Relaxed structures: CdSe

One point defect at a time was put into CdSe: Cd vacancy; H interstitial; O interstitial. The perfect cell has 36 atoms. Its lattice was held, and the atoms relaxed.

A neutral Cd vacancy in CdSe (P63mc), 36-atom cell, spin-polarized, relaxed in PBEsol (VASP):
{"group": "R3m", "cell": {"a": 12.935, "c": 21.108}, "sites": [["Cd", "3a", 0, 0, 0.388], ["Cd", "3a", 0, 0, 0.723], ["Cd", "9b", 0.2125, 0.1062, 0.8906], ["Cd", "9b", 0.2219, 0.4438, 0.2221], ["Cd", "9b", 0.222, 0.4441, 0.8842], ["Cd", "18c", 0.0077, 0.3373, 0.7234], ["Se", "3a", 0, 0, 0.2629], ["Se", "3a", 0, 0, 0.5973], ["Se", "3a", 0, 0, 0.9416], ["Se", "9b", 0.2058, 0.1029, 0.0937], ["Se", "9b", 0.2218, 0.4437, 0.0965], ["Se", "9b", 0.2219, 0.4438, 0.4311], ["Se", "18c", 0.0006, 0.3346, 0.5969]]}

A neutral H interstitial in CdSe (P63mc), 36-atom cell, relaxed in PBEsol (VASP):
37
Lattice="0 -7.4678 -7.0361 -6.4673 -3.7339 7.0361 -6.4673 3.7339 -7.0361" pbc="T T T"
Se -8.563 -4.906 -11.43
Se -4.313 -4.932 -11.418
Se -6.451 -1.218 -11.413
Se -6.457 -6.174 -7.878
Se -2.168 -6.172 -7.878
Se -8.579 -2.46 -7.937
Se -4.313 -2.442 -7.88
Se -6.472 1.301 -7.871
Se -10.781 -6.144 -7.81
Cd -8.6 -4.917 -7.004
Cd -4.313 -4.923 -6.994
Cd -6.463 -1.194 -7.016
Se -10.781 -1.713 -4.556
Se -6.525 -8.649 -4.393
Se -8.633 -4.961 -4.377
Se -4.311 -4.931 -4.354
Se -6.455 -1.18 -4.372
Se -2.174 -1.18 -4.373
Cd -10.778 -6.195 -3.48
Cd -6.484 -6.176 -3.539
Cd -2.132 -6.168 -3.538
Cd -4.314 -2.442 -3.492
Cd -6.446 1.3 -3.47
Cd -8.494 -2.521 -3.448
Se -6.515 -6.192 -0.902
Se -4.312 -2.464 -0.846
Se -8.622 -2.433 -0.837
Cd -4.313 -4.993 -0.165
Cd -6.493 -8.649 0.033
Cd -8.631 -4.927 0.019
Cd -10.78 -1.19 0.016
Cd -6.457 -1.194 0.007
Cd -2.169 -1.192 0.008
H -4.289 -3.908 2.902
Cd -6.599 -6.247 3.592
Cd -8.648 -2.433 3.567
Cd -4.308 -2.092 3.671

A neutral O interstitial in CdSe (P63mc), 36-atom cell, relaxed in PBEsol (VASP):
37
Lattice="0 -7.4678 -7.0361 -6.4673 -3.7339 7.0361 -6.4673 3.7339 -7.0361" pbc="T T T"
Se -4.374 -5.015 -11.539
Se -6.427 -1.17 -11.401
Se -8.616 -4.875 -11.297
Se -7.262 0.784 -8.038
Se -10.835 -6.206 -7.9
Se -6.475 -6.228 -7.889
Se -2.189 -6.232 -7.912
Se -4.33 -2.522 -7.913
Se -8.648 -2.572 -7.842
Cd -8.659 -5.054 -7.006
Cd -4.321 -4.99 -6.983
Cd -6.466 -1.413 -6.86
Se -10.536 -1.104 -4.477
Se -6.512 -8.7 -4.366
Se -8.633 -5.023 -4.366
Se -2.074 -1.247 -4.366
Se -4.296 -4.971 -4.341
Se -6.374 -1.291 -4.262
Cd -10.805 -6.279 -3.537
Cd -6.458 -6.219 -3.481
Cd -8.561 -2.543 -3.493
Cd -6.495 1.228 -3.504
Cd -2.1 -6.103 -3.417
Cd -4.181 -2.503 -3.418
O -12.227 -2.066 -1.56
Se -8.644 -2.548 -0.865
Se -6.486 -6.236 -0.843
Se -4.404 -2.47 -0.807
Cd -4.314 -4.98 -0.055
Cd -10.789 -1.246 -0.128
Cd -6.517 -8.721 0.038
Cd -8.654 -5.019 0.037
Cd -6.559 -1.239 0.029
Cd -2.306 -1.169 0.178
Cd -6.217 -6.075 3.29
Cd -8.685 -2.485 3.501
Cd -4.327 -2.408 3.544
